Relaxed structures: Zr5Al2C3

A uniaxial stress strained Zr5Al2C3 along [0001]. Positive strain is tensile. Indices refer to the conventional cell of the ordered crystal (R-3m). The atoms and the rest of the lattice relaxed, so that the only stress is the imposed one.

Zr5Al2C3 (R-3m), relaxed in SCAN (VASP):
{"group": "R-3m", "cell": {"a": 3.326, "c": 51.659}, "sites": [["Al", "6c", 0, 0, 0.4036], ["C", "3a", 0, 0, 0], ["C", "6c", 0, 0, 0.1393], ["Zr", "3b", 0, 0, 0.5], ["Zr", "6c", 0, 0, 0.2169], ["Zr", "6c", 0, 0, 0.3089]]}

Zr5Al2C3 (R-3m), -0.8% uniaxial strain along [0001], relaxed in PBEsol (VASP):
{"group": "R-3m", "cell": {"a": 3.308, "c": 51.024}, "sites": [["Al", "6c", 0, 0, 0.4036], ["C", "3a", 0, 0, 0], ["C", "6c", 0, 0, 0.1393], ["Zr", "3b", 0, 0, 0.5], ["Zr", "6c", 0, 0, 0.217], ["Zr", "6c", 0, 0, 0.3088]]}

Zr5Al2C3 (R-3m), -1.6% uniaxial strain along [0001], relaxed in PBEsol (VASP):
{"group": "R-3m", "cell": {"a": 3.313, "c": 50.612}, "sites": [["Al", "6c", 0, 0, 0.4036], ["C", "3a", 0, 0, 0], ["C", "6c", 0, 0, 0.1392], ["Zr", "3b", 0, 0, 0.5], ["Zr", "6c", 0, 0, 0.2171], ["Zr", "6c", 0, 0, 0.3087]]}

Zr5Al2C3 (R-3m), -2.4% uniaxial strain along [0001], relaxed in PBEsol (VASP):
{"group": "R-3m", "cell": {"a": 3.319, "c": 50.201}, "sites": [["Al", "6c", 0, 0, 0.4035], ["C", "3a", 0, 0, 0], ["C", "6c", 0, 0, 0.1391], ["Zr", "3b", 0, 0, 0.5], ["Zr", "6c", 0, 0, 0.2173], ["Zr", "6c", 0, 0, 0.3086]]}

Zr5Al2C3 (R-3m), -2.4% uniaxial strain along [0001], relaxed in SCAN (VASP):
{"group": "R-3m", "cell": {"a": 3.341, "c": 50.421}, "sites": [["Al", "6c", 0, 0, 0.4035], ["C", "3a", 0, 0, 0], ["C", "6c", 0, 0, 0.1391], ["Zr", "3b", 0, 0, 0.5], ["Zr", "6c", 0, 0, 0.2174], ["Zr", "6c", 0, 0, 0.3086]]}

Zr5Al2C3 (R-3m), -2.4% uniaxial strain along [0001], other dimensions held, relaxed in PBEsol (VASP):
{"group": "R-3m", "cell": {"a": 3.303, "c": 50.201}, "sites": [["Al", "6c", 0, 0, 0.4035], ["C", "3a", 0, 0, 0], ["C", "6c", 0, 0, 0.1391], ["Zr", "3b", 0, 0, 0.5], ["Zr", "6c", 0, 0, 0.2174], ["Zr", "6c", 0, 0, 0.3086]]}
